Magnetic moments of Cs6MnFeO5 (Cm)

The starting structure is that of Cs6Fe2O5 (Cm), with the Fe on one of its sites replaced by Mn.

Method
VASP relaxed the atoms and the lattice in PBE+U, with PBE PAW potentials (O, Mn_pv, Fe_pv, Cs_sv), a 520 eV cutoff, Gaussian smearing of 0.05 eV, U = 3.9 eV on Mn d, U = 5.3 eV on Fe d and 4×4×3 k-points along the computed cell's own vectors. r2SCAN was run once at that geometry, with no U, from the same starting spins. The spins are collinear and spin–orbit coupling is left out, so no moment has an orbital part. An atom's moment is the part within a sphere round it, so the atoms' moments needn't add up to the cell's. In a test, such moments on V to Ni lay typically 0.2 to 0.4 μB from measured ordered moments. In a test, a search of spin orders like the one below ended with antiparallel spins for three in four known antiferromagnets, and with parallel ones for seven in eight ferromagnets.

Computing times, on virtual CPUs of a shared Intel Xeon server
Method | k-points | Work | Runs | Total CPU time
PBE+U (VASP) | 4×4×3 | 1 cell of 13 atoms, relaxed | 11 | 5.8 h
r2SCAN (VASP) | 4×4×3 | 1 cell of 13 atoms, fixed geometry | 1 | 46 min
A total includes any relaxation, mostly from another method's geometry, and further runs for band edges, spin states, other properties or references, whose cells and meshes can differ.

The atoms moved far, or the cell changed much in shape, as it relaxed. So its bonds may not be those of the starting structure. The PBE+U formation energy is against the pure elements, each relaxed by the same method but with no U on Mn or Fe. It includes the fitted corrections of Wang et al. (2021) that the Materials Project uses: −0.687 eV for each O, −1.668 eV for each Mn and −2.256 eV for each Fe. In a test on known compounds, such values lay typically 0.05 eV per atom from measured enthalpies, and over 0.18 in one case of ten. It doesn't show whether the crystal is stable against other compounds.

Structure
The crystal is monoclinic, Cm (No. 8), with a = 7.589 Å, b = 12.654 Å, c = 7.501 Å, β = 95.3°. These and the sites are of the conventional cell, and the computed one has 13 atoms.

Element | Site | Position | Spin moment in PBE+U (μB) | Spin moment in r2SCAN (μB)
O | 2a | 0.3166, 0, 0.3459 | −0.03 | −0.06
O | 4b | 0.1605, 0.3655, 0.5820 | 0.02 | 0.06
O | 4b | 0.0569, 0.1293, 0.0341 | −0.08 | −0.15
Mn | 2a | 0.5485, 0, 0.4999 | 4.43 | 4.25
Fe | 2a | 0.1524, 0, 0.1327 | −3.66 | −3.49
Cs | 2a | 0.0081, 0, 0.6120 | 0.01 | 0.01
Cs | 2a | 0.7235, 0, 0.9848 | 0.01 | 0.01
Cs | 4b | 0.3516, 0.2385, 0.3122 | 0.00 | 0.00
Cs | 4b | 0.3583, 0.2155, 0.8113 | 0.00 | 0.00

Results
Net spin moment of the 13-atom cell: PBE+U gives 1.00 μB, r2SCAN gives 1.00 μB
Formation energy: PBE+U gives −1.454 eV/atom
Volume: PBE+U gives 27.59 Å³ per atom

In PBE+U the state given has antiparallel spins that don't cancel, and a gap at the computed k-points. Its spins started with sizes of 5 μB on Mn and 5 μB on Fe. The crystal was first relaxed from a start with parallel spins, and two other patterns of signs were then tried at that geometry. The lower lay 25 meV per atom of Fe or Mn below the first state, so it was relaxed in its turn and is the one given. The first had parallel spins, with a net moment of 9.00 μB for this cell. An order that wasn't tried may lie lower. The relaxation kept the symmetry of the atoms and their starting spins. Any distortions of under 0.02 Å were then averaged out.